Crystal record: TaNb5N6 (P-6)

TaNb5N6 was modelled from TaN (P-62m) by replacing 83.3% of the Ta by Nb in an ordered pattern.

How was it computed?
Structure relaxed by PBEsol in the program GPAW. Relaxed separately: the machine-learned potential MACE-MPA-0.

Computing times, on virtual CPUs of a shared server
Method | k-points | One run
PBEsol (GPAW) | 8×8×6 | 3.1 min on 8 CPUs
SCAN (VASP) | 8×8×6 | not given
MACE-MPA-0 | n/a | under 1 s on 1 CPU
One run is the wall time to compute the 12-atom cell from scratch, at fixed geometry with those k-points, plus any analysis of its bands, orbitals and charges, which differs between methods.

The density of states is a broadened average over interpolated bands, and can be 20% or more from the value at the Fermi level itself. The orbitals' densities at the program's own Fermi level add up to more than the PBEsol density of states. Two such values in three are over 10% too low, and some by half.

Where are the atoms?
data_TaNb5N6
_symmetry_space_group_name_H-M 'P-6'
_symmetry_Int_Tables_number 174
_cell_length_a 5.182
_cell_length_b 5.182
_cell_length_c 5.772
_cell_angle_alpha 90
_cell_angle_beta 90
_cell_angle_gamma 120
loop_
_atom_site_label
_atom_site_fract_x
_atom_site_fract_y
_atom_site_fract_z
N1 0.3926 0.0009 0.2494
Nb1 0 0 0.249
Nb2 0.3333 0.6667 0
Nb3 0.3333 0.6667 0.5
Ta1 0.6667 0.3333 0
Nb4 0.6667 0.3333 0.5

What is known of its stability?
At 0 K, MACE-MPA-0 finds no imaginary vibration in a supercell of 48 atoms.

What does the calculation predict?
Property | PBEsol | MACE-MPA-0
Formation energy (eV/atom) | −1.355 | −0.976
Volume per atom (Å³) | 11.19 | 11.50
Bulk modulus (GPa) | n/a | 329
Density of states within 0.4 eV of E_F (states/eV per atom) | 0.14 | n/a

It has no band gap in PBEsol, and the states at the Fermi level are mainly Nb d.